Relaxed structures: NbSiC2

The amount of N in NbSiC2 was varied, by putting it in place of one C atom (next to 3 Nb and 1 Si) in cells of 32 and 8 atoms. In each cell the atoms and the lattice relaxed.

NbSiC2 (P3m1), relaxed in WC (GPAW):
{"group": "P3m1", "cell": {"a": 3.21, "c": 10.895}, "sites": [["C", "1a", 0, 0, 0.2254], ["C", "1b", "1/3", "2/3", 0.4957], ["C", "1b", "1/3", "2/3", 0.9996], ["C", "1c", "2/3", "1/3", 0.7716], ["Nb", "1b", "1/3", "2/3", 0.3072], ["Nb", "1c", "2/3", "1/3", 0.5736], ["Si", "1a", 0, 0, 0.0531], ["Si", "1b", "1/3", "2/3", 0.8218]]}

NbSiC2 (P3m1), relaxed in optB88-vdW (CP2K):
{"group": "P3m1", "cell": {"a": 3.23, "c": 11.055}, "sites": [["C", "1a", 0, 0, 0.2226], ["C", "1b", "1/3", "2/3", 0.4944], ["C", "1b", "1/3", "2/3", 0.9991], ["C", "1c", "2/3", "1/3", 0.7736], ["Nb", "1b", "1/3", "2/3", 0.3065], ["Nb", "1c", "2/3", "1/3", 0.5755], ["Si", "1a", 0, 0, 0.0528], ["Si", "1b", "1/3", "2/3", 0.8235]]}

N substituting for C (next to 3 Nb and 1 Si) in NbSiC2 (P3m1), 6.25% N, relaxed in r2SCAN (VASP):
{"group": "P3m1", "cell": {"a": 6.42, "c": 10.939}, "sites": [["C", "1a", 0, 0, 0.0009], ["C", "1a", 0, 0, 0.4979], ["C", "1c", "2/3", "1/3", 0.7736], ["C", "3d", 0.0006, 0.5003, 0.0005], ["C", "3d", 0.1666, 0.3332, 0.7734], ["C", "3d", 0.3341, 0.1671, 0.2252], ["C", "3d", 0.5008, 0.0015, 0.4925], ["N", "1b", "1/3", "2/3", 0.2148], ["Nb", "1a", 0, 0, 0.3112], ["Nb", "1c", "2/3", "1/3", 0.5736], ["Nb", "3d", 0.0048, 0.5024, 0.3053], ["Nb", "3d", 0.168, 0.336, 0.574], ["Si", "1a", 0, 0, 0.8236], ["Si", "1b", "1/3", "2/3", 0.0511], ["Si", "3d", 0.3334, 0.1667, 0.0541], ["Si", "3d", 0.5001, 0.0002, 0.8233]]}

N substituting for C (next to 3 Nb and 1 Si) in NbSiC2 (P3m1), 6.25% N, relaxed in PBEsol (Quantum ESPRESSO):
{"group": "P3m1", "cell": {"a": 6.389, "c": 10.904}, "sites": [["C", "1a", 0, 0, 0.0008], ["C", "1a", 0, 0, 0.499], ["C", "1c", "2/3", "1/3", 0.7732], ["C", "3d", 0.0003, 0.5002, 0.0004], ["C", "3d", 0.1666, 0.3331, 0.773], ["C", "3d", 0.3336, 0.1668, 0.2259], ["C", "3d", 0.5011, 0.0022, 0.4921], ["N", "1b", "1/3", "2/3", 0.2152], ["Nb", "1a", 0, 0, 0.3126], ["Nb", "1c", "2/3", "1/3", 0.5745], ["Nb", "3d", 0.0057, 0.5028, 0.3054], ["Nb", "3d", 0.1685, 0.337, 0.5747], ["Si", "1a", 0, 0, 0.8229], ["Si", "1b", "1/3", "2/3", 0.0503], ["Si", "3d", 0.3334, 0.1667, 0.0539], ["Si", "3d", 0.5001, 0.0003, 0.8224]]}

N substituting for C (next to 3 Nb and 1 Si) in NbSiC2 (P3m1), 25% N, relaxed in r2SCAN (VASP):
8
Lattice="3.1682 0 0 -1.5841 -2.7438 0 0 0 -11.0234" pbc="T T T"
Si 0 -1.829 -9.093
C 1.584 -0.915 -8.533
Nb 1.584 -0.915 -6.345
C 0 -1.829 -5.451
Nb 0 -1.829 -3.439
N 0 0 -2.356
Si 0 0 -0.582
C 0 -1.829 -0.007

N substituting for C (next to 3 Nb and 1 Si) in NbSiC2 (P3m1), 25% N, relaxed in PBEsol (Quantum ESPRESSO):
8
Lattice="3.1561 0 0 -1.578 -2.7332 0 0 0 -10.9785" pbc="T T T"
Si 0 -1.822 -9.046
C 1.578 -0.911 -8.495
Nb 1.578 -0.911 -6.323
C 0 -1.822 -5.422
Nb 0 -1.822 -3.417
N 0 0 -2.366
Si 0 0 -0.579
C 0 -1.822 -0.011

N substituting for C (next to 3 Nb and 1 Si) in NbSiC2 (P3m1), 25% N, relaxed in WC (GPAW):
8
Lattice="3.1607 0 0 -1.5803 -2.7372 0 0 0 -10.9715" pbc="T T T"
Si 0 -1.825 -9.036
C 1.58 -0.912 -8.483
Nb 1.58 -0.912 -6.312
C 0 -1.825 -5.421
Nb 0 -1.825 -3.415
N 0 0 -2.375
Si 0 0 -0.581
C 0 -1.825 -0.013

N substituting for C (next to 3 Nb and 1 Si) in NbSiC2 (P3m1), 25% N, relaxed in optB88-vdW (CP2K):
8
Lattice="3.1776 0 0 -1.5888 -2.7519 0 0 0 -11.1397" pbc="T T T"
Si 0 -1.835 -9.193
C 1.589 -0.917 -8.632
Nb 1.589 -0.917 -6.43
C 0 -1.835 -5.5
Nb 0 -1.835 -3.472
N 0 0 -2.368
Si 0 0 -0.584
C 0 -1.835 -0.002
